Relaxed structures from a DFT study of interstitial Mg in BN (F-43m)

They can include metastable forms and reference structures, such as a clean host or a free molecule. Learned potentials proposed many of the starting structures, and made any amorphous part.

A periodic cell (B64MgN64), relaxed in r2SCAN with forces of up to 0.27 eV/Å left:
129
Lattice="-7.2194 0 7.2194 0 7.2194 7.2194 -7.2194 7.2194 0" pbc="T T T"
B -1.791 1.781 0.017
B -5.415 5.423 0.023
B -3.561 3.577 0.06
B -5.416 3.608 1.807
B -1.8 3.598 1.843
B -7.22 5.417 1.807
B -3.599 5.401 1.826
B -9.027 7.218 1.813
B -5.413 7.213 1.802
B -7.219 9.017 1.808
N -2.707 2.697 2.719
N -4.52 4.511 2.712
N -6.317 6.316 2.707
N -8.121 8.117 2.711
B -1.818 1.801 3.61
B -7.22 3.609 3.611
B -3.614 3.608 3.61
B -0.013 3.611 3.602
B -9.003 5.425 3.612
B -5.416 5.41 3.61
B -7.224 7.214 3.613
B -3.609 7.215 3.608
B -5.424 9.011 3.603
N -4.52 2.713 4.504
N -6.312 4.511 4.504
N -2.71 4.516 4.51
N -8.123 6.316 4.517
N -4.514 6.318 4.511
N -9.942 8.137 4.493
N -6.318 8.122 4.511
N -8.126 9.929 4.51
B -3.622 1.809 5.404
B -5.416 3.608 5.412
B -1.814 3.613 5.411
B -7.2 5.402 5.427
B -3.613 5.415 5.413
B -0.016 5.433 5.423
B -9.046 7.237 5.406
B -5.417 7.216 5.419
B -1.803 7.22 5.42
B -7.245 9.007 5.411
B -3.583 8.997 5.442
B -8.968 3.577 5.465
B -5.491 10.72 5.505
B -10.284 5.059 5.963
N -6.306 2.697 6.318
N -8.02 4.463 6.315
N -4.515 4.515 6.314
N -6.316 6.321 6.314
N -2.709 6.319 6.315
N -9.923 6.436 6.319
N -11.75 8.136 6.301
N -8.134 8.131 6.303
N -4.513 8.119 6.318
N -9.935 9.933 6.309
N -6.349 9.901 6.335
N -8.129 11.738 6.315
B -9.151 5.216 7.096
B -5.416 1.801 7.208
B -7.185 3.598 7.227
B -3.615 3.613 7.212
B -5.42 5.419 7.216
B -1.808 5.421 7.22
B -14.433 7.218 7.221
B -10.838 7.235 7.199
B -7.251 7.206 7.216
B -3.606 7.22 7.223
B -9.037 9.025 7.208
B -5.415 9.01 7.237
B -7.238 10.84 7.231
N -8.11 2.696 8.135
N -6.312 4.515 8.124
N -11.725 6.314 8.119
N -8.127 6.327 8.114
N -4.518 6.328 8.115
N -13.531 8.118 8.123
N -9.939 8.131 8.11
N -6.333 8.138 8.1
N -2.704 8.112 8.129
N -11.734 9.928 8.117
N -8.131 9.936 8.112
N -4.519 9.904 8.135
N -9.929 11.737 8.115
N -6.324 11.735 8.122
N -8.122 13.535 8.122
N -9.927 4.461 8.225
B -5.424 3.612 9.014
B -7.273 5.433 8.972
B -3.604 5.433 9.01
B -9.028 7.205 8.994
B -5.432 7.266 8.981
B -10.834 9.006 8.999
B -7.231 9.035 9.015
B -3.616 9.03 9.022
B -9.014 10.84 9.007
N -6.412 6.382 9.833
N -8.119 4.515 9.932
N -9.929 6.321 9.927
N -11.732 8.122 9.924
N -8.145 8.137 9.911
N -4.527 8.167 9.879
N -13.531 9.929 9.931
N -9.907 9.9 9.893
N -6.33 9.938 9.914
N -11.736 11.75 9.895
N -8.121 11.735 9.919
N -9.938 13.537 9.931
B -5.575 5.629 10.675
B -9.029 5.418 10.826
B -7.266 7.267 10.816
B -3.654 7.272 10.799
B -9.009 9.01 10.832
B -5.433 9.046 10.814
B -10.739 10.717 10.755
N -11.914 13.759 11.55
N -8.129 6.327 11.726
N -9.925 8.118 11.73
N -6.366 8.167 11.718
N -11.723 9.918 11.741
N -8.108 9.905 11.726
N -9.811 11.665 11.732
N -13.569 11.752 11.726
Mg -11.618 12.045 11.846
B -5.447 7.272 12.593
B -7.224 9.03 12.63
N -8.114 8.112 13.541
N -13.531 13.538 13.526
N -9.905 9.871 13.56
N -11.73 11.664 13.653

A periodic cell (B64MgN64, charge +1, net moment 1 μB), relaxed in r2SCAN with forces of up to 0.27 eV/Å left:
129
Lattice="-7.2194 0 7.2194 0 7.2194 7.2194 -7.2194 7.2194 0" pbc="T T T"
B -1.791 1.78 0.018
B -5.418 5.428 0.024
B -7.217 7.216 0.001
B -3.577 3.564 0.061
B -3.613 1.81 1.803
B -5.417 3.611 1.807
B -1.797 3.598 1.829
B -7.221 5.418 1.805
B -3.607 5.409 1.82
B -9.025 7.216 1.81
B -5.419 7.216 1.804
B -7.222 9.015 1.805
N -2.707 2.702 2.711
N -4.516 4.512 2.706
N -6.318 6.315 2.706
N -8.124 8.117 2.71
B -1.815 1.799 3.61
B -7.219 3.611 3.609
B -3.614 3.608 3.61
B -0.018 3.604 3.601
B -9.003 5.428 3.608
B -5.416 5.412 3.61
B -1.812 5.417 3.611
B -7.222 7.216 3.608
B -3.611 7.216 3.612
B -5.43 9.006 3.596
N -4.519 2.709 4.505
N -6.318 4.512 4.508
N -2.711 4.514 4.509
N -8.121 6.317 4.514
N -4.514 6.318 4.51
N -9.941 8.12 4.503
N -6.32 8.121 4.51
N -8.129 9.924 4.509
B -7.223 1.81 5.414
B -3.619 1.803 5.406
B -8.965 3.564 5.449
B -5.416 3.608 5.412
B -1.815 3.611 5.412
B -7.206 5.409 5.419
B -3.613 5.415 5.413
B -0.023 5.431 5.425
B -9.03 7.227 5.405
B -5.415 7.216 5.414
B -1.806 7.219 5.421
B -7.246 9.005 5.407
B -3.588 8.998 5.439
B -5.502 10.707 5.495
B -10.342 5.088 5.905
N -6.313 2.703 6.318
N -8.073 4.495 6.333
N -4.515 4.514 6.313
N -6.317 6.321 6.313
N -2.71 6.318 6.315
N -11.74 8.121 6.302
N -8.133 8.123 6.306
N -4.514 8.122 6.318
N -9.935 9.928 6.309
N -6.351 9.897 6.337
N -8.129 11.734 6.315
N -9.873 6.368 6.37
B -5.417 1.798 7.211
B -7.198 3.599 7.229
B -3.614 3.611 7.211
B -8.997 5.394 7.248
B -5.416 5.417 7.215
B -1.808 5.419 7.217
B -10.841 7.227 7.216
B -7.229 7.221 7.209
B -3.606 7.219 7.221
B -9.037 9.027 7.208
B -5.414 9.012 7.234
B -7.24 10.839 7.231
N -8.114 2.7 8.13
N -6.316 4.514 8.123
N -11.729 6.317 8.124
N -8.126 6.319 8.117
N -4.518 6.327 8.114
N -13.535 8.116 8.12
N -9.937 8.123 8.111
N -6.331 8.137 8.101
N -2.706 8.114 8.127
N -11.735 9.923 8.114
N -8.132 9.934 8.112
N -4.512 9.912 8.132
N -9.928 11.735 8.114
N -6.322 11.734 8.119
N -8.123 13.533 8.121
N -9.91 4.495 8.17
B -5.425 3.603 9.008
B -7.256 5.42 8.989
B -3.602 5.43 9.005
B -9.037 7.221 9.016
B -5.426 7.265 8.981
B -10.839 9.004 8.998
B -7.23 9.039 9.016
B -9.015 10.839 9.005
N -6.415 6.385 9.829
N -8.121 4.514 9.927
N -9.93 6.321 9.926
N -11.733 8.12 9.923
N -8.143 8.137 9.912
N -4.524 8.164 9.88
N -13.537 9.927 9.927
N -9.906 9.896 9.892
N -6.328 9.938 9.915
N -11.737 11.743 9.882
N -8.124 11.734 9.921
N -9.939 13.535 9.932
B -5.58 5.631 10.671
B -10.749 10.706 10.741
B -7.265 7.266 10.821
B -3.653 7.263 10.799
B -9.011 9.011 10.832
B -5.429 9.042 10.816
N -11.905 13.737 11.561
N -8.13 6.328 11.725
N -9.925 8.122 11.73
N -6.364 8.164 11.721
N -11.727 9.908 11.734
N -8.111 9.912 11.732
N -13.58 11.746 11.727
N -9.821 11.675 11.75
Mg -11.649 12.006 11.813
B -5.447 7.263 12.594
N -8.117 8.114 13.538
N -13.531 13.534 13.525
N -9.907 9.889 13.557
N -11.713 11.675 13.642

A periodic cell (B140MgN140, charge +2), relaxed in r2SCAN:
281
Lattice="0 -10.829 -7.2194 10.829 7.2194 0 7.2194 0 10.829" pbc="T T T"
N 0.899 -9.924 -6.315
N 2.706 -8.121 -6.317
N 9.925 -4.509 -6.315
B 3.607 -9.016 -5.405
B 1.798 -7.228 -5.421
B 5.419 -7.227 -5.417
B 7.229 -5.417 -5.416
B 9.025 -3.606 -5.413
B 10.824 -1.804 -5.413
N 4.572 -4.573 -4.571
N 2.705 -9.921 -4.508
N 0.898 -8.123 -4.512
N 4.513 -8.119 -4.509
N 2.707 -6.327 -4.52
N 6.331 -6.329 -4.513
N 8.125 -4.513 -4.512
N 6.328 -2.709 -4.521
N 9.925 -2.707 -4.511
B 3.759 -3.764 -3.755
B 1.8 -9.024 -3.606
B 3.61 -7.23 -3.609
B 7.229 -7.226 -3.607
B 1.784 -5.456 -3.629
B 5.455 -5.455 -3.604
B 9.027 -5.414 -3.604
B 7.233 -3.613 -3.611
B 10.827 -3.608 -3.605
B 9.025 -1.807 -3.611
B 10.819 -0.011 -3.613
N 2.705 -8.121 -2.705
N 6.318 -8.121 -2.706
N 4.521 -6.326 -2.706
N 8.125 -6.319 -2.704
N 2.708 -4.591 -2.707
N 6.328 -4.522 -2.706
N 9.926 -4.511 -2.705
Mg 2.707 -2.706 -2.71
N 4.591 -2.709 -2.705
N 8.122 -2.709 -2.706
N 11.73 -2.706 -2.705
N 6.327 -0.894 -2.706
N 9.922 -0.907 -2.707
N 8.122 0.903 -2.709
N 11.72 0.892 -2.706
B 3.606 -9.025 -1.802
B 5.421 -7.228 -1.798
B 3.629 -5.456 -1.783
B 7.232 -5.423 -1.798
B 10.83 -5.413 -1.804
B 5.456 -3.631 -1.783
B 9.028 -3.612 -1.801
B 12.631 -3.61 -1.803
B 7.231 -1.806 -1.801
B 10.827 -1.809 -1.803
B 5.455 0.04 -1.81
B 9.017 -0.01 -1.806
B 12.629 -0.013 -1.8
B 7.227 1.814 -1.808
B 10.788 1.765 -1.809
B 1.656 -3.756 -1.654
B 3.76 -1.659 -1.654
N 4.508 -8.119 -0.901
N 8.122 -8.119 -0.903
N 2.704 -6.326 -0.891
N 6.319 -6.319 -0.899
N 9.929 -6.317 -0.902
N 4.513 -4.514 -0.899
N 8.125 -4.514 -0.898
N 11.732 -4.512 -0.902
N 6.327 -2.708 -0.891
N 9.926 -2.708 -0.9
N 13.534 -2.706 -0.902
N 0.9 -0.899 -0.902
N 8.121 -0.906 -0.9
N 11.729 -0.906 -0.899
N 6.332 0.916 -0.9
N 9.913 0.889 -0.899
N 8.124 2.71 -0.901
N 9.917 4.514 -0.894
N 2.707 -2.707 -0.824
N 4.572 -0.843 -0.842
N 11.672 2.648 -0.843
B 5.405 -9.015 0.002
B 3.611 -7.229 0.01
B 7.221 -7.218 0.003
B 5.422 -5.423 0.01
B 9.029 -5.416 0.002
B 12.634 -5.413 -0.002
B 3.629 -3.63 0.042
B 7.232 -3.616 0.01
B 10.83 -3.612 0
B 14.435 -3.607 0
B 1.783 -1.783 0.041
B 5.455 -1.81 0.042
B 9.027 -1.81 0.003
B 12.634 -1.809 0.003
B 3.605 0.041 0.04
B 7.229 0.001 0.004
B 10.826 -0.012 0.005
B 5.418 1.814 0.001
B 9.017 1.803 0.004
B 12.636 1.765 0.042
B 7.22 3.613 -0.001
B 10.789 3.616 0.04
B 9.016 5.421 0.006
N 6.313 -8.118 0.903
N 4.512 -6.318 0.906
N 8.123 -6.318 0.903
N 11.734 -6.317 0.901
N 2.705 -4.521 0.914
N 6.319 -4.515 0.905
N 9.929 -4.514 0.904
N 13.537 -4.512 0.901
N 4.52 -2.706 0.913
N 8.126 -2.71 0.908
N 11.732 -2.709 0.903
N 15.338 -2.703 0.902
N 2.706 -0.891 0.912
N 6.33 -0.9 0.917
N 9.926 -0.906 0.906
N 13.536 -0.905 0.907
N 4.515 0.917 0.916
N 8.122 0.902 0.905
N 11.728 0.889 0.917
N 6.32 2.708 0.902
N 9.914 2.706 0.916
N 8.122 4.513 0.903
N 11.721 4.513 0.913
B 7.211 -9.012 1.808
B 5.414 -7.219 1.808
B 9.023 -7.219 1.803
B 7.221 -5.419 1.806
B 10.831 -5.417 1.8
B 5.421 -3.616 1.814
B 9.028 -3.614 1.805
B 12.637 -3.61 1.801
B 16.234 -3.599 1.806
B 3.608 -1.801 1.817
B 7.229 -1.808 1.813
B 10.832 -1.808 1.804
B 14.439 -1.804 1.805
B 1.798 0.01 1.817
B 5.416 0.004 1.814
B 9.027 0 1.805
B 12.636 -0.01 1.814
B 7.22 1.806 1.805
B 10.827 1.803 1.814
B 14.442 1.796 1.817
B 9.017 3.613 1.814
B 12.63 3.609 1.818
B 10.821 5.422 1.817
N 6.315 -9.923 2.707
N 8.12 -8.12 2.708
N 6.316 -6.318 2.708
N 9.927 -6.321 2.703
N 4.512 -4.513 2.709
N 8.122 -4.516 2.706
N 11.735 -4.514 2.704
N 15.344 -4.51 2.704
N 6.317 -2.709 2.708
N 9.929 -2.71 2.708
N 13.541 -2.708 2.705
N 4.508 -0.899 2.707
N 8.125 -0.901 2.709
N 11.733 -0.906 2.71
N 15.341 -0.902 2.708
N 6.317 0.906 2.708
N 9.928 0.904 2.707
N 13.537 0.899 2.711
N 8.122 2.708 2.708
N 11.73 2.708 2.71
N 9.924 4.515 2.71
N 13.534 4.513 2.708
N 11.729 6.321 2.71
B 9.018 -9.015 3.616
B 7.216 -7.22 3.608
B 10.828 -7.226 3.6
B 5.413 -5.418 3.609
B 9.02 -5.425 3.598
B 12.639 -5.418 3.597
B 7.213 -3.617 3.6
B 10.834 -3.615 3.597
B 14.448 -3.608 3.6
B 18.04 -3.6 3.617
B 5.405 -1.806 3.603
B 9.025 -1.804 3.599
B 12.644 -1.804 3.601
B 16.244 -1.801 3.609
B 3.604 0.003 3.613
B 7.217 0.005 3.602
B 10.836 0.007 3.601
B 14.442 0 3.61
B 5.414 1.805 3.612
B 9.027 1.814 3.603
B 12.637 1.806 3.61
B 10.829 3.615 3.612
B 14.436 3.609 3.611
B 12.631 5.418 3.613
N 8.119 -6.32 4.51
N 11.736 -6.331 4.498
N 6.315 -4.514 4.51
N 9.928 -4.523 4.501
N 13.551 -4.515 4.499
N 4.508 -2.706 4.508
N 8.113 -2.708 4.502
N 11.742 -2.71 4.503
N 15.345 -2.706 4.509
N 6.303 -0.898 4.498
N 9.928 -0.894 4.503
N 13.54 -0.903 4.511
N 17.145 -0.902 4.512
N 4.508 0.906 4.511
N 8.12 0.916 4.5
N 11.734 0.904 4.51
N 15.342 0.902 4.512
N 9.929 2.71 4.51
N 13.536 2.708 4.511
N 11.732 4.514 4.512
N 13.535 6.319 4.512
B 10.825 -5.456 5.374
B 7.211 -5.423 5.406
B 5.403 -3.613 5.404
B 9.005 -3.63 5.373
B 12.675 -3.607 5.375
B 7.179 -1.808 5.373
B 10.85 -1.787 5.374
B 14.451 -1.802 5.406
B 5.402 0.005 5.411
B 9.03 0.04 5.374
B 12.644 0.008 5.406
B 16.243 -0.001 5.411
B 7.218 1.815 5.412
B 10.836 1.817 5.406
B 14.439 1.806 5.41
B 9.029 3.612 5.415
B 12.636 3.614 5.413
B 14.434 5.416 5.412
N 9.926 -2.708 6.237
N 8.12 -4.514 6.315
N 6.306 -2.705 6.305
N 11.734 -0.902 6.315
N 15.343 -0.902 6.316
N 8.061 -0.842 6.256
N 6.303 0.918 6.314
N 9.927 0.913 6.307
N 13.539 0.905 6.314
N 17.144 0.9 6.315
N 11.735 2.71 6.315
N 15.34 2.707 6.313
N 13.538 4.514 6.315
N 15.338 6.32 6.314
B 8.874 -1.654 7.069
B 7.178 -3.628 7.198
B 12.675 -1.787 7.2
B 7.179 0.042 7.222
B 10.85 0.04 7.198
B 14.448 0.006 7.214
B 9.023 1.819 7.216
B 12.644 1.817 7.213
B 16.235 1.799 7.213
B 10.833 3.613 7.217
B 14.438 3.613 7.214
B 16.23 5.419 7.214
N 8.042 -2.705 8.12
N 6.307 -0.891 8.119
N 9.925 -0.822 8.12
N 8.112 0.914 8.12
N 11.742 0.912 8.121
N 9.928 2.708 8.12
N 13.542 2.712 8.119
N 17.136 2.699 8.121
N 15.342 4.514 8.119
B 7.178 -1.783 9.042
B 9.004 0.042 9.042
B 10.833 1.817 9.023
B 12.637 3.613 9.019
B 16.233 3.611 9.025
B 14.438 5.418 9.021
N 9.928 0.913 9.934
N 11.734 2.707 9.923
N 13.54 4.512 9.923

A periodic cell (B140MgN140), relaxed in r2SCAN with forces of up to 0.26 eV/Å left:
281
Lattice="0 -10.829 -7.2194 10.829 7.2194 0 7.2194 0 10.829" pbc="T T T"
N 0.896 -9.92 -6.313
N 2.706 -8.116 -6.313
N 9.924 -4.509 -6.314
B 3.607 -9.013 -5.414
B 1.801 -7.216 -5.415
B 5.417 -7.214 -5.411
B 7.22 -5.414 -5.409
B 9.02 -3.611 -5.408
B 10.82 -1.805 -5.409
N 2.698 -9.918 -4.513
N 0.896 -8.121 -4.509
N 4.512 -8.12 -4.512
N 2.705 -6.315 -4.51
N 6.321 -6.318 -4.507
N 4.524 -4.511 -4.495
N 8.122 -4.514 -4.506
N 6.32 -2.708 -4.499
N 9.923 -2.71 -4.506
B 1.796 -9.02 -3.608
B 3.607 -7.219 -3.61
B 7.224 -7.219 -3.608
B 1.804 -5.412 -3.613
B 5.419 -5.416 -3.602
B 9.025 -5.416 -3.606
B 3.638 -3.603 -3.579
B 7.221 -3.613 -3.599
B 10.824 -3.612 -3.606
B 5.426 -1.801 -3.594
B 9.021 -1.811 -3.601
B 10.825 -0.006 -3.605
N 2.703 -8.125 -2.708
N 6.32 -8.127 -2.712
N 4.509 -6.324 -2.711
N 8.127 -6.32 -2.707
N 2.704 -4.513 -2.708
N 6.32 -4.516 -2.701
N 9.928 -4.515 -2.704
N 4.53 -2.7 -2.684
N 8.123 -2.71 -2.699
N 11.728 -2.71 -2.706
N 6.323 -0.897 -2.696
N 9.924 -0.907 -2.701
N 8.122 0.898 -2.697
N 11.727 0.901 -2.708
B 3.605 -9.023 -1.804
B 5.416 -7.226 -1.81
B 3.6 -5.42 -1.815
B 7.221 -5.422 -1.801
B 10.83 -5.416 -1.803
B 1.804 -3.61 -1.807
B 5.418 -3.612 -1.799
B 9.023 -3.618 -1.797
B 12.629 -3.609 -1.802
B 3.623 -1.795 -1.789
B 7.221 -1.806 -1.798
B 10.825 -1.811 -1.8
B 5.422 0.009 -1.798
B 9.025 -0.007 -1.796
B 12.629 -0.004 -1.806
B 7.223 1.809 -1.797
B 10.829 1.801 -1.802
N 4.508 -8.13 -0.909
N 8.129 -8.129 -0.912
N 2.698 -6.324 -0.91
N 6.313 -6.334 -0.92
N 9.939 -6.317 -0.908
N 4.489 -4.52 -0.926
N 8.122 -4.519 -0.903
N 11.735 -4.512 -0.902
N 2.695 -2.702 -0.912
N 6.317 -2.702 -0.903
N 9.927 -2.713 -0.898
N 13.534 -2.711 -0.904
N 0.899 -0.892 -0.9
N 4.517 -0.89 -0.896
N 8.123 -0.905 -0.896
N 11.726 -0.907 -0.903
N 6.322 0.91 -0.897
N 9.926 0.9 -0.901
N 8.125 2.712 -0.899
N 11.726 2.708 -0.907
N 9.926 4.517 -0.904
B 5.413 -9.023 0
B 3.601 -7.229 -0.008
B 7.233 -7.215 0.005
B 5.396 -5.435 -0.047
B 9.01 -5.433 0.017
B 12.63 -5.41 0.005
B 3.586 -3.615 -0.027
B 7.209 -3.629 -0.018
B 10.828 -3.616 0.006
B 14.434 -3.607 0.005
B 1.795 -1.799 -0.008
B 5.408 -1.803 -0.008
B 9.025 -1.814 0.005
B 12.629 -1.808 0.002
B 3.608 0.012 -0.001
B 7.224 0.004 -0.001
B 10.826 -0.005 0.001
B 5.418 1.817 0
B 9.027 1.805 0.002
B 12.624 1.798 -0.01
B 7.221 3.616 0.003
B 10.827 3.611 -0.004
B 9.023 5.418 0.003
N 6.252 -4.519 0.797
N 6.31 -8.135 0.894
N 8.137 -6.354 0.867
N 4.494 -6.335 0.885
N 11.737 -6.311 0.907
N 2.689 -4.519 0.883
N 9.939 -4.512 0.903
N 13.535 -4.512 0.904
N 4.464 -2.702 0.863
N 8.123 -2.719 0.905
N 11.732 -2.708 0.905
N 15.335 -2.712 0.901
N 2.692 -0.892 0.894
N 6.317 -0.894 0.897
N 9.927 -0.905 0.906
N 13.528 -0.911 0.898
N 4.512 0.915 0.899
N 8.126 0.904 0.905
N 11.726 0.899 0.897
N 6.321 2.713 0.904
N 9.927 2.71 0.899
N 8.124 4.515 0.905
N 11.727 4.515 0.896
B 5.358 -3.653 1.723
B 7.217 -9.005 1.818
B 5.392 -7.265 1.79
B 9.009 -7.196 1.794
B 10.828 -5.41 1.813
B 9.052 -3.608 1.82
B 12.629 -3.61 1.812
B 16.238 -3.602 1.813
B 3.576 -1.807 1.766
B 7.231 -1.808 1.777
B 10.837 -1.8 1.815
B 14.424 -1.817 1.806
B 1.794 0.007 1.803
B 5.42 0.023 1.783
B 9.032 -0.003 1.807
B 12.629 -0.007 1.8
B 7.227 1.812 1.802
B 10.83 1.805 1.799
B 14.409 1.785 1.782
B 9.027 3.612 1.804
B 12.625 3.605 1.79
B 10.826 5.416 1.803
B 6.985 -5.294 1.928
N 6.244 -2.717 2.575
N 6.31 -9.923 2.715
N 8.118 -8.115 2.716
N 6.248 -6.422 2.707
N 9.939 -6.316 2.715
N 4.454 -4.538 2.677
N 8.256 -4.52 2.704
N 11.735 -4.509 2.716
N 15.339 -4.51 2.712
N 9.952 -2.685 2.725
N 13.528 -2.714 2.713
N 4.474 -0.87 2.673
N 8.128 -0.907 2.718
N 11.74 -0.896 2.71
N 15.312 -0.928 2.705
N 6.321 0.908 2.701
N 9.935 0.908 2.706
N 13.522 0.89 2.699
N 8.128 2.709 2.707
N 11.732 2.709 2.7
N 9.929 4.514 2.707
N 13.527 4.514 2.694
N 11.729 6.318 2.706
B 6.877 -4.165 3.054
B 5.302 -1.73 3.512
B 9.02 -9.011 3.613
B 7.201 -7.237 3.601
B 10.829 -7.21 3.612
B 5.354 -5.494 3.568
B 9.05 -5.402 3.619
B 12.633 -5.409 3.619
B 10.837 -3.602 3.626
B 14.433 -3.61 3.617
B 18.042 -3.602 3.614
B 12.629 -1.809 3.618
B 16.23 -1.81 3.615
B 3.587 0.024 3.609
B 7.243 0.02 3.597
B 10.86 0.027 3.616
B 14.412 -0.025 3.608
B 5.417 1.81 3.607
B 9.039 1.813 3.607
B 12.636 1.806 3.602
B 10.833 3.612 3.606
B 14.41 3.585 3.577
B 12.629 5.415 3.604
B 9.092 -1.763 3.653
Mg 6.649 -2.827 4.389
N 8.117 -6.317 4.509
N 11.735 -6.313 4.521
N 6.24 -4.641 4.503
N 9.95 -4.498 4.543
N 13.537 -4.51 4.521
N 4.502 -2.714 4.498
N 11.738 -2.702 4.53
N 15.334 -2.711 4.521
N 6.339 -0.865 4.514
N 13.524 -0.913 4.52
N 17.134 -0.912 4.523
N 9.992 -0.839 4.529
N 4.512 0.903 4.509
N 8.14 0.911 4.514
N 11.754 0.922 4.516
N 15.291 0.865 4.519
N 9.939 2.713 4.511
N 13.535 2.708 4.509
N 11.738 4.514 4.508
N 13.537 6.319 4.508
N 8.361 -2.509 4.71
B 7.224 -5.443 5.414
B 10.837 -5.406 5.429
B 12.637 -3.608 5.428
B 10.859 -1.784 5.441
B 14.433 -1.809 5.424
B 5.416 0.015 5.424
B 12.638 0.002 5.424
B 16.228 -0.014 5.418
B 9.086 0.059 5.428
B 7.23 1.811 5.414
B 10.851 1.825 5.418
B 14.408 1.775 5.411
B 9.032 3.611 5.417
B 12.635 3.615 5.413
B 14.428 5.427 5.422
B 9.088 -3.567 5.459
B 16.129 3.518 5.486
B 7.437 -1.637 5.578
N 8.12 -4.5 6.313
N 11.749 -0.889 6.338
N 15.337 -0.908 6.328
N 6.322 0.908 6.321
N 9.959 0.936 6.332
N 13.532 0.901 6.329
N 17.138 0.894 6.326
N 11.746 2.72 6.32
N 15.304 2.679 6.348
N 13.541 4.517 6.317
N 15.346 6.318 6.314
N 6.336 -2.699 6.351
N 9.987 -2.69 6.384
N 8.197 -0.79 6.425
B 7.236 -3.616 7.237
B 10.85 0.019 7.236
B 14.439 -0.004 7.229
B 9.037 1.83 7.231
B 12.636 1.813 7.228
B 16.247 1.785 7.241
B 10.833 3.619 7.223
B 14.418 3.616 7.243
B 16.244 5.431 7.233
B 9.08 -1.785 7.276
B 7.23 0.057 7.271
N 8.13 -2.696 8.129
N 6.32 -0.889 8.13
N 11.743 0.915 8.134
N 9.941 2.715 8.129
N 13.536 2.713 8.134
N 17.146 2.706 8.126
N 15.342 4.517 8.124
N 9.951 -0.88 8.154
N 8.128 0.936 8.151
B 7.221 -1.795 9.03
B 9.03 0.021 9.042
B 10.833 1.819 9.031
B 12.632 3.619 9.033
B 16.245 3.612 9.029
B 14.436 5.421 9.031
N 9.929 0.917 9.937
N 11.736 2.716 9.933
N 13.538 4.518 9.932
